ScAg2Al3 (P6/mmm)

This crystal was derived from ScCu2Al3 (P6/mmm) by replacing Cu by Ag.

Our DFT code relaxed the cell in r2SCAN, with our DFT code's soft PAW datasets, plane waves to 500 eV, Gaussian smearing of 0.1 eV. A copy was also relaxed with PBEsol (our DFT code), the machine-learned potential PET-OMat-S and r2SCAN-L (VASP).

Computing times, on virtual CPUs of a shared AMD EPYC server
Method | k-points | One run
r2SCAN (our DFT code) | 8×8×9 | 31 s on 1 CPU
r2SCAN (GPAW) | 8×8×9 | not given
PBEsol (our DFT code) | 8×8×9 | 21 s on 1 CPU
r2SCAN (our DFT code, second run) | 8×8×9 | 18 s on 1 CPU
r2SCAN-L (VASP) | 8×8×9 | not given
HSE03 (our DFT code) | 7×7×7 | 34 s on 4 CPUs
HSE06 (our DFT code) | 7×7×7 | 36 s on 4 CPUs
PET-OMat-S | n/a | under 1 s on 1 CPU
One run is the wall time to compute the 6-atom cell from scratch, at fixed geometry with those k-points, plus any analysis of its bands, orbitals and charges, which differs between methods.

A machine-learned potential finds that this structure, once disturbed, distorts and gains at least 89 meV per atom. r2SCAN-L is an orbital-free form of r2SCAN, which takes the density's Laplacian in place of the kinetic energy density. The density of states is a broadened average over interpolated bands, and can be 20% or more from the value at the Fermi level itself.

Property | Method and value
Formation energy (eV/atom) | r2SCAN gives −0.232, PBEsol gives −0.242, PET-OMat-S gives −0.220, r2SCAN-L gives −0.179
Volume per atom (Å³) | r2SCAN gives 17.83, PBEsol gives 17.60, PET-OMat-S gives 18.27, r2SCAN-L gives 17.85
Bulk modulus (GPa) | PBEsol gives 101, PET-OMat-S gives 89
Density of states at E_F (states/eV per atom) | r2SCAN gives 0.27, PBEsol gives 0.29, r2SCAN-L gives 0.29
Shear modulus (GPa) | PBEsol gives 60, PET-OMat-S gives 50
Debye temperature from elasticity (K) | PBEsol gives 424, PET-OMat-S gives 389

It has no band gap in r2SCAN. It has none in HSE03 or HSE06 either.

At 0 K, r2SCAN finds no imaginary vibration at the zone centre, though PBEsol finds it unstable, with imaginary vibration at the zone centre (down to 54i cm⁻¹).

data_ScAg2Al3
_symmetry_space_group_name_H-M 'P6/mmm'
_symmetry_Int_Tables_number 191
_cell_length_a 5.348
_cell_length_b 5.348
_cell_length_c 4.32
_cell_angle_alpha 90
_cell_angle_beta 90
_cell_angle_gamma 120
loop_
_atom_site_label
_atom_site_fract_x
_atom_site_fract_y
_atom_site_fract_z
Al1 0 0.5 0.5
Sc1 0 0 0
Ag1 0.3333 0.6667 0